Relaxed structures: SrCaTi2O6

The amount of Cl in SrCaTi2O6 was varied, by putting it in place of one O atom (site 2 of 2) in cells of 20 and 10 atoms. In each cell the atoms and the lattice relaxed.

Cl substituting for O (site 2 of 2) in SrCaTi2O6 (I-42m), 8.33% Cl, spin-polarized, relaxed in PBEsol (VASP):
20
Lattice="-5.4057 0 0 0 -5.4363 0 0 0 8.2742" pbc="T T T"
Ca -2.703 -2.718 0
Cl 0 -2.718 0
O -2.703 0 0
Sr 0 0 0
O -3.798 -3.802 2.051
O -1.608 -1.634 2.051
Ti -2.703 0 2.1
O -1.08 -4.34 2.194
O -4.326 -1.096 2.194
Ti 0 -2.718 2.305
Sr -2.703 -2.718 4.137
O 0 -2.718 4.137
O -2.703 0 4.137
Ca 0 0 4.137
Ti 0 -2.718 5.969
O -4.326 -4.34 6.08
O -1.08 -1.096 6.08
O -1.608 -3.802 6.223
O -3.798 -1.634 6.223
Ti -2.703 0 6.174

Cl substituting for O (site 2 of 2) in SrCaTi2O6 (I-42m), 16.7% Cl, relaxed in PBEsol (VASP):
10
Lattice="5.4617 0.0011 0 0.0011 5.5471 0 2.7303 -2.773 4.4702" pbc="T T T"
O 2.731 0.001 0.087
Cl 5.462 2.775 0.172
Ti 2.731 0.001 2.006
O 4.098 -1.36 2.421
O 6.826 -1.362 2.418
O 4.098 1.364 2.418
O 6.825 1.362 2.421
Ti 5.462 2.775 2.584
Ca 5.462 0.001 3.733
Sr 2.731 2.774 4.091
